Relaxed structures: Hf2C

In Hf2C, every Hf atom was replaced by Zr or Ta. Each began in the structure of Hf2C, and the atoms and the lattice relaxed within its symmetry.

Hf2C (R-3m), relaxed in LDA (GPAW):
{"group": "R-3m", "cell": {"a": 3.232, "c": 15.498}, "sites": [["C", "3a", 0, 0, 0], ["Hf", "6c", 0, 0, 0.2537]]}

Hf2C (R-3m), relaxed in AM05 (SIESTA):
{"group": "R-3m", "cell": {"a": 3.256, "c": 15.617}, "sites": [["C", "3a", 0, 0, 0], ["Hf", "6c", 0, 0, 0.2539]]}

Zr2C (R-3m), relaxed in LDA (GPAW):
{"group": "R-3m", "cell": {"a": 3.272, "c": 15.838}, "sites": [["C", "3a", 0, 0, 0], ["Zr", "6c", 0, 0, 0.2549]]}

Zr2C (R-3m), relaxed in AM05 (SIESTA):
{"group": "R-3m", "cell": {"a": 3.306, "c": 15.995}, "sites": [["C", "3a", 0, 0, 0], ["Zr", "6c", 0, 0, 0.255]]}

Ta2C (R-3m), unstable to distortion according to a learned potential, relaxed in r2SCAN (VASP):
{"group": "R-3m", "cell": {"a": 3.11, "c": 14.999}, "sites": [["C", "3a", 0, 0, 0], ["Ta", "6c", 0, 0, 0.2511]]}

Ta2C (R-3m), unstable to distortion according to a learned potential, relaxed in LDA (GPAW):
{"group": "R-3m", "cell": {"a": 3.075, "c": 14.747}, "sites": [["C", "3a", 0, 0, 0], ["Ta", "6c", 0, 0, 0.2511]]}

Ta2C (R-3m), unstable to distortion according to a learned potential, relaxed in AM05 (SIESTA):
{"group": "R-3m", "cell": {"a": 3.092, "c": 14.874}, "sites": [["C", "3a", 0, 0, 0], ["Ta", "6c", 0, 0, 0.251]]}

Ta2C (R-3m), held on the lattice of Hf2C, relaxed in r2SCAN (VASP):
{"group": "R-3m", "cell": {"a": 3.282, "c": 15.697}, "sites": [["C", "3a", 0, 0, 0], ["Ta", "6c", 0, 0, 0.256]]}

Ta2C (R-3m), held on the lattice of Hf2C, relaxed in PBEsol (VASP):
{"group": "R-3m", "cell": {"a": 3.253, "c": 15.613}, "sites": [["C", "3a", 0, 0, 0], ["Ta", "6c", 0, 0, 0.2559]]}

Ta2C (R-3m), held on the lattice of Hf2C, relaxed in LDA (GPAW):
{"group": "R-3m", "cell": {"a": 3.232, "c": 15.498}, "sites": [["C", "3a", 0, 0, 0], ["Ta", "6c", 0, 0, 0.2561]]}

Ta2C (R-3m), held on the lattice of Hf2C, relaxed in AM05 (SIESTA):
{"group": "R-3m", "cell": {"a": 3.256, "c": 15.615}, "sites": [["C", "3a", 0, 0, 0], ["Ta", "6c", 0, 0, 0.2558]]}
